Monoclinic TiSnS4 from first principles

The starting structure is that of SnS2 (P-3m1), with 1/2 of the Sn replaced by Ti in one ordered arrangement.

Method
We optimised the atoms and lattice with plane-wave PBE+D3(BJ) in VASP, keeping the symmetry.

Computing times, on virtual CPUs of a shared server
Method | k-points | One run
PBE+D3(BJ) (VASP) | 10×7×10 | 3.2 min on 2 CPUs
One run is the wall time to compute the 6-atom cell from scratch, at fixed geometry with those k-points, plus any analysis of its bands, orbitals and charges, which differs between methods.

The density of states is a broadened average over interpolated bands, and can be 20% or more from the value at the Fermi level itself. The formation energy's elemental references include the S8 molecule.

Structure
The crystal is monoclinic (C2/m). Its primitive cell in POSCAR format:
TiSnS4
1.0
0 3.523 0
-2.8941 0 5.5345
6.4368 -1.7615 -0.2801
S Ti Sn
4 1 1
Direct
0.3703 0.6862 0.7407
0.1265 0.7805 0.2529
0.8735 0.2195 0.7471
0.6297 0.3138 0.2593
0.5 0.5 0
0 0 0

Properties
Method | Formation energy (eV/atom) | Volume per atom (Å³) | Density of states at E_F (states/eV per atom) | Highest phonon at Γ (cm⁻¹)
PBE+D3(BJ) | −0.888 | 20.44 | 0.17 | 352

It has no band gap in PBE+D3(BJ), and the states at the Fermi level are mainly S p and Ti d.

Stability
At 0 K, PBE+D3(BJ) finds it unstable, with imaginary vibration at the zone centre (down to 91i cm⁻¹).